Cubic Ti3PtO from first principles

Ti3PtO was built from Ti3SnO (Pm-3m) by replacing Sn by Pt.

Method
We optimised the atoms and lattice with plane-wave PBEsol in our DFT code, keeping the symmetry. We then ran the hybrid HSE06 (our DFT code) on the result. For comparison we relaxed it with the machine-learned potential SevenNet-0.

Computing times, on virtual CPUs of a shared AMD EPYC server
Method | k-points | One run
PBEsol (our DFT code) | 9×9×9 | 18 s on 1 CPU
r2SCAN (VASP) | 9×9×9 | not given
MS-B86bl (VASP) | 9×9×9 | not given
HSE06 (our DFT code) | 7×7×7 | 26 s on 4 CPUs
RPA@PBEsol (VASP) | n/a | not given
SevenNet-0 | n/a | under 1 s on 1 CPU
PBEsol+DMFT (w2dynamics) | 16×16×16 | not given
One run is the wall time to compute the 5-atom cell from scratch, at fixed geometry with those k-points, plus any analysis of its bands, orbitals and charges, which differs between methods. The RPA's time for a cell covers about twenty starts of its program, on the primitive cell and several k-meshes, which count as one run. DMFT's k-points and times are for primitive cells, which can have fewer atoms, and one run covers its bands and all the iterations of its loop.

A machine-learned potential finds that this structure, once disturbed, distorts and gains at least 27 meV per atom. PBEsol: This metal's shear constants change too much with the k-mesh or smearing to give. HSE06 tends to make a metal's bands too wide and its moments too large, so a GGA is often nearer to measurement. The spins were started parallel, and another order may lie lower.

Properties
Property | PBEsol | HSE06 | SevenNet-0
Formation energy (eV/atom) | −1.581 | n/a | −1.302
Spin moment per atom (μB) | 0.14 | 0.18 | n/a
Volume per atom (Å³) | 13.22 | n/a | 13.78
Bulk modulus (GPa) | 208 | n/a | 174

It has no band gap in PBEsol, and the states at the Fermi level are mainly Ti d. It has none in HSE06 either. With 12×12×12 k-points in place of 9×9×9, PBEsol gives a spin moment per atom of 0.10 μB. Dynamical mean-field theory (PBEsol+DMFT in w2dynamics; U = 4.6 eV and J = 0.57 eV on Ti d; a static U of 8 eV on O p) describes the paramagnet at 600 K. Such results depend on U and J, and some true Mott insulators stay metals. The paramagnet is a Fermi liquid. It has a mass enhancement of 1.3 and no large unscreened d moment.

Stability
At 0 K, PBEsol finds no imaginary vibration at the zone centre, though SevenNet-0 finds it unstable, with imaginary vibration at the zone centre (down to 88i cm⁻¹). The RPA's numerical error is about 5 meV per atom in a crystal with a clear gap and 15 in one without (40 in a magnetic metal), or at times three times that, so it doesn't resolve smaller differences. In RPA@PBEsol (VASP), at the PBEsol geometry and so with some strain energy, this crystal's formation energy from the elements is −1.537 eV/atom.

Structure
data_Ti3PtO
_symmetry_space_group_name_H-M 'Pm-3m'
_symmetry_Int_Tables_number 221
_cell_length_a 4.044
_cell_length_b 4.044
_cell_length_c 4.044
_cell_angle_alpha 90
_cell_angle_beta 90
_cell_angle_gamma 90
loop_
_atom_site_label
_atom_site_fract_x
_atom_site_fract_y
_atom_site_fract_z
O1 0.5 0.5 0.5
Ti1 0 0.5 0.5
Pt1 0 0 0